Relaxed structures: Pb2SeTe

In Pb2SeTe, one Se atom in 6 (site 1 of 2) was replaced by P, Cl or Br. All runs used one cell of 24 atoms, in which the atoms and the lattice relaxed.

Pb2SeTe (P4/mmm), relaxed in r2SCAN (VASP):
{"group": "P4/mmm", "cell": {"a": 4.514, "c": 19.017}, "sites": [["Pb", "1b", 0, 0, 0.5], ["Pb", "1c", 0.5, 0.5, 0], ["Pb", "2g", 0, 0, 0.1596], ["Pb", "2h", 0.5, 0.5, 0.3256], ["Se", "1a", 0, 0, 0], ["Se", "2h", 0.5, 0.5, 0.162], ["Te", "1d", 0.5, 0.5, 0.5], ["Te", "2g", 0, 0, 0.3293]]}

Pb2SeTe (P4/mmm), relaxed in PBEsol (VASP):
{"group": "P4/mmm", "cell": {"a": 4.454, "c": 18.764}, "sites": [["Pb", "1b", 0, 0, 0.5], ["Pb", "1c", 0.5, 0.5, 0], ["Pb", "2g", 0, 0, 0.1599], ["Pb", "2h", 0.5, 0.5, 0.3258], ["Se", "1a", 0, 0, 0], ["Se", "2h", 0.5, 0.5, 0.1624], ["Te", "1d", 0.5, 0.5, 0.5], ["Te", "2g", 0, 0, 0.3298]]}

P substituting for Se (site 1 of 2) in Pb2SeTe (P4/mmm), 1 in 6, spin-polarized, relaxed in r2SCAN (VASP):
{"group": "I4/mmm", "cell": {"a": 6.338, "c": 38.084}, "sites": [["P", "2a", 0, 0, 0], ["Pb", "4c", 0, 0.5, 0], ["Pb", "4e", 0, 0, 0.0749], ["Pb", "4e", 0, 0, 0.2482], ["Pb", "4e", 0, 0, 0.4206], ["Pb", "8g", 0, 0.5, 0.161], ["Se", "2b", 0, 0, 0.5], ["Se", "8g", 0, 0.5, 0.0808], ["Te", "4d", 0, 0.5, 0.25], ["Te", "4e", 0, 0, 0.1646], ["Te", "4e", 0, 0, 0.3351]]}

P substituting for Se (site 1 of 2) in Pb2SeTe (P4/mmm), 1 in 6, spin-polarized, relaxed in PBEsol (VASP):
{"group": "I4/mmm", "cell": {"a": 6.258, "c": 37.495}, "sites": [["P", "2a", 0, 0, 0], ["Pb", "4c", 0, 0.5, 0], ["Pb", "4e", 0, 0, 0.0754], ["Pb", "4e", 0, 0, 0.2483], ["Pb", "4e", 0, 0, 0.4203], ["Pb", "8g", 0, 0.5, 0.1615], ["Se", "2b", 0, 0, 0.5], ["Se", "8g", 0, 0.5, 0.0811], ["Te", "4d", 0, 0.5, 0.25], ["Te", "4e", 0, 0, 0.1642], ["Te", "4e", 0, 0, 0.3345]]}

Cl substituting for Se (site 1 of 2) in Pb2SeTe (P4/mmm), 1 in 6, relaxed in r2SCAN (VASP):
{"group": "I4/mmm", "cell": {"a": 6.396, "c": 38.042}, "sites": [["Cl", "2a", 0, 0, 0], ["Pb", "4c", 0, 0.5, 0], ["Pb", "4e", 0, 0, 0.083], ["Pb", "4e", 0, 0, 0.2517], ["Pb", "4e", 0, 0, 0.4209], ["Pb", "8g", 0, 0.5, 0.1624], ["Se", "2b", 0, 0, 0.5], ["Se", "8g", 0, 0.5, 0.0811], ["Te", "4d", 0, 0.5, 0.25], ["Te", "4e", 0, 0, 0.1648], ["Te", "4e", 0, 0, 0.3354]]}

Cl substituting for Se (site 1 of 2) in Pb2SeTe (P4/mmm), 1 in 6, relaxed in PBEsol (VASP):
{"group": "I4/mmm", "cell": {"a": 6.308, "c": 37.526}, "sites": [["Cl", "2a", 0, 0, 0], ["Pb", "4c", 0, 0.5, 0], ["Pb", "4e", 0, 0, 0.0828], ["Pb", "4e", 0, 0, 0.2515], ["Pb", "4e", 0, 0, 0.4205], ["Pb", "8g", 0, 0.5, 0.1627], ["Se", "2b", 0, 0, 0.5], ["Se", "8g", 0, 0.5, 0.0812], ["Te", "4d", 0, 0.5, 0.25], ["Te", "4e", 0, 0, 0.1652], ["Te", "4e", 0, 0, 0.3353]]}

Br substituting for Se (site 1 of 2) in Pb2SeTe (P4/mmm), 1 in 6, relaxed in r2SCAN (VASP):
{"group": "I4/mmm", "cell": {"a": 6.407, "c": 38.177}, "sites": [["Br", "2a", 0, 0, 0], ["Pb", "4c", 0, 0.5, 0], ["Pb", "4e", 0, 0, 0.085], ["Pb", "4e", 0, 0, 0.2526], ["Pb", "4e", 0, 0, 0.4211], ["Pb", "8g", 0, 0.5, 0.1625], ["Se", "2b", 0, 0, 0.5], ["Se", "8g", 0, 0.5, 0.0813], ["Te", "4d", 0, 0.5, 0.25], ["Te", "4e", 0, 0, 0.166], ["Te", "4e", 0, 0, 0.3358]]}

Br substituting for Se (site 1 of 2) in Pb2SeTe (P4/mmm), 1 in 6, relaxed in PBEsol (VASP):
{"group": "I4/mmm", "cell": {"a": 6.32, "c": 37.661}, "sites": [["Br", "2a", 0, 0, 0], ["Pb", "4c", 0, 0.5, 0], ["Pb", "4e", 0, 0, 0.085], ["Pb", "4e", 0, 0, 0.2524], ["Pb", "4e", 0, 0, 0.4207], ["Pb", "8g", 0, 0.5, 0.1628], ["Se", "2b", 0, 0, 0.5], ["Se", "8g", 0, 0.5, 0.0814], ["Te", "4d", 0, 0.5, 0.25], ["Te", "4e", 0, 0, 0.1666], ["Te", "4e", 0, 0, 0.3358]]}
